Relaxed structures: Sn3Si4C2Ge5

In Sn3Si4C2Ge5, every Sn atom was replaced by Hf or Pb. Each began in the structure of Sn3Si4C2Ge5, and the atoms and the lattice relaxed within its symmetry.

Sn3Si4C2Ge5 (R3m), unstable to distortion according to a learned potential, relaxed in PBEsol (VASP) (doubtful: the result may have an error that comes from the set-up or the analysis):
{"group": "R3m", "cell": {"a": 3.85, "c": 67.484}, "sites": [["C", "3a", 0, 0, 0.4653], ["C", "3a", 0, 0, 0.6052], ["Ge", "3a", 0, 0, 0.0349], ["Ge", "3a", 0, 0, 0.1742], ["Ge", "3a", 0, 0, 0.3209], ["Ge", "3a", 0, 0, 0.7584], ["Ge", "3a", 0, 0, 0.8882], ["Si", "3a", 0, 0, 0.1387], ["Si", "3a", 0, 0, 0.4373], ["Si", "3a", 0, 0, 0.853], ["Si", "3a", 0, 0, 0.9998], ["Sn", "3a", 0, 0, 0.2815], ["Sn", "3a", 0, 0, 0.5728], ["Sn", "3a", 0, 0, 0.7197]]}

Sn3Si4C2Ge5 (R3m), unstable to distortion according to a learned potential, relaxed in LDA (SIESTA) (doubtful: the result may have an error that comes from the set-up or the analysis):
{"group": "R3m", "cell": {"a": 3.849, "c": 67.304}, "sites": [["C", "3a", 0, 0, 0.4653], ["C", "3a", 0, 0, 0.6052], ["Ge", "3a", 0, 0, 0.035], ["Ge", "3a", 0, 0, 0.1742], ["Ge", "3a", 0, 0, 0.3208], ["Ge", "3a", 0, 0, 0.7584], ["Ge", "3a", 0, 0, 0.8883], ["Si", "3a", 0, 0, 0.1387], ["Si", "3a", 0, 0, 0.4372], ["Si", "3a", 0, 0, 0.853], ["Si", "3a", 0, 0, 0.9998], ["Sn", "3a", 0, 0, 0.2816], ["Sn", "3a", 0, 0, 0.5727], ["Sn", "3a", 0, 0, 0.7197]]}

Hf3Si4C2Ge5 (R3m), unstable to distortion according to a learned potential, relaxed in PBEsol (VASP) (doubtful: the result may have an error that comes from the set-up or the analysis):
{"group": "R3m", "cell": {"a": 3.373, "c": 77.78}, "sites": [["C", "3a", 0, 0, 0.4675], ["C", "3a", 0, 0, 0.6037], ["Ge", "3a", 0, 0, 0.0307], ["Ge", "3a", 0, 0, 0.1717], ["Ge", "3a", 0, 0, 0.3155], ["Ge", "3a", 0, 0, 0.758], ["Ge", "3a", 0, 0, 0.8841], ["Hf", "3a", 0, 0, 0.28], ["Hf", "3a", 0, 0, 0.5771], ["Hf", "3a", 0, 0, 0.7236], ["Si", "3a", 0, 0, 0.0002], ["Si", "3a", 0, 0, 0.141], ["Si", "3a", 0, 0, 0.4429], ["Si", "3a", 0, 0, 0.854]]}

Hf3Si4C2Ge5 (R3m), unstable to distortion according to a learned potential, relaxed in LDA (SIESTA) (doubtful: the result may have an error that comes from the set-up or the analysis):
{"group": "R3m", "cell": {"a": 3.367, "c": 77.241}, "sites": [["C", "3a", 0, 0, 0.4674], ["C", "3a", 0, 0, 0.604], ["Ge", "3a", 0, 0, 0.0308], ["Ge", "3a", 0, 0, 0.1718], ["Ge", "3a", 0, 0, 0.3154], ["Ge", "3a", 0, 0, 0.7579], ["Ge", "3a", 0, 0, 0.8844], ["Hf", "3a", 0, 0, 0.28], ["Hf", "3a", 0, 0, 0.5773], ["Hf", "3a", 0, 0, 0.7236], ["Si", "3a", 0, 0, 0], ["Si", "3a", 0, 0, 0.141], ["Si", "3a", 0, 0, 0.4426], ["Si", "3a", 0, 0, 0.854]]}

Pb3Si4C2Ge5 (R3m), unstable to distortion according to a learned potential, relaxed in PBEsol (VASP) (doubtful: the result may have an error that comes from the set-up or the analysis):
{"group": "R3m", "cell": {"a": 3.893, "c": 69.355}, "sites": [["C", "3a", 0, 0, 0.4655], ["C", "3a", 0, 0, 0.6046], ["Ge", "3a", 0, 0, 0.0347], ["Ge", "3a", 0, 0, 0.1732], ["Ge", "3a", 0, 0, 0.322], ["Ge", "3a", 0, 0, 0.7603], ["Ge", "3a", 0, 0, 0.8858], ["Pb", "3a", 0, 0, 0.282], ["Pb", "3a", 0, 0, 0.572], ["Pb", "3a", 0, 0, 0.7212], ["Si", "3a", 0, 0, 0.0004], ["Si", "3a", 0, 0, 0.1385], ["Si", "3a", 0, 0, 0.4384], ["Si", "3a", 0, 0, 0.8515]]}

Pb3Si4C2Ge5 (R3m), unstable to distortion according to a learned potential, relaxed in LDA (SIESTA) (doubtful: the result may have an error that comes from the set-up or the analysis):
{"group": "R3m", "cell": {"a": 3.898, "c": 69.089}, "sites": [["C", "3a", 0, 0, 0.3953], ["C", "3a", 0, 0, 0.5345], ["Ge", "3a", 0, 0, 0.114], ["Ge", "3a", 0, 0, 0.2399], ["Ge", "3a", 0, 0, 0.678], ["Ge", "3a", 0, 0, 0.8267], ["Ge", "3a", 0, 0, 0.9653], ["Pb", "3a", 0, 0, 0.279], ["Pb", "3a", 0, 0, 0.4281], ["Pb", "3a", 0, 0, 0.7179], ["Si", "3a", 0, 0, 0.1484], ["Si", "3a", 0, 0, 0.5618], ["Si", "3a", 0, 0, 0.8614], ["Si", "3a", 0, 0, 0.9997]]}

Pb3Si4C2Ge5 (R3m), held on the lattice of Sn3Si4C2Ge5, relaxed in r2SCAN (VASP) (doubtful: the result may have an error that comes from the set-up or the analysis):
{"group": "R3m", "cell": {"a": 3.873, "c": 67.413}, "sites": [["C", "3a", 0, 0, 0.3951], ["C", "3a", 0, 0, 0.5345], ["Ge", "3a", 0, 0, 0.1137], ["Ge", "3a", 0, 0, 0.2403], ["Ge", "3a", 0, 0, 0.6778], ["Ge", "3a", 0, 0, 0.8264], ["Ge", "3a", 0, 0, 0.9651], ["Pb", "3a", 0, 0, 0.2794], ["Pb", "3a", 0, 0, 0.4283], ["Pb", "3a", 0, 0, 0.7178], ["Si", "3a", 0, 0, 0.1483], ["Si", "3a", 0, 0, 0.5623], ["Si", "3a", 0, 0, 0.8613], ["Si", "3a", 0, 0, 0.9997]]}

Pb3Si4C2Ge5 (R3m), held on the lattice of Sn3Si4C2Ge5, relaxed in PBEsol (VASP) (doubtful: the result may have an error that comes from the set-up or the analysis):
{"group": "R3m", "cell": {"a": 3.85, "c": 67.484}, "sites": [["C", "3a", 0, 0, 0.395], ["C", "3a", 0, 0, 0.5342], ["Ge", "3a", 0, 0, 0.1141], ["Ge", "3a", 0, 0, 0.2398], ["Ge", "3a", 0, 0, 0.678], ["Ge", "3a", 0, 0, 0.8268], ["Ge", "3a", 0, 0, 0.9652], ["Pb", "3a", 0, 0, 0.2789], ["Pb", "3a", 0, 0, 0.428], ["Pb", "3a", 0, 0, 0.7178], ["Si", "3a", 0, 0, 0.1487], ["Si", "3a", 0, 0, 0.5619], ["Si", "3a", 0, 0, 0.8618], ["Si", "3a", 0, 0, 0.9998]]}

Pb3Si4C2Ge5 (R3m), held on the lattice of Sn3Si4C2Ge5, relaxed in LDA (SIESTA) (doubtful: the result may have an error that comes from the set-up or the analysis):
{"group": "R3m", "cell": {"a": 3.849, "c": 67.316}, "sites": [["C", "3a", 0, 0, 0.395], ["C", "3a", 0, 0, 0.5342], ["Ge", "3a", 0, 0, 0.114], ["Ge", "3a", 0, 0, 0.2399], ["Ge", "3a", 0, 0, 0.678], ["Ge", "3a", 0, 0, 0.8268], ["Ge", "3a", 0, 0, 0.9652], ["Pb", "3a", 0, 0, 0.279], ["Pb", "3a", 0, 0, 0.4282], ["Pb", "3a", 0, 0, 0.7178], ["Si", "3a", 0, 0, 0.1487], ["Si", "3a", 0, 0, 0.5619], ["Si", "3a", 0, 0, 0.8617], ["Si", "3a", 0, 0, 0.9998]]}
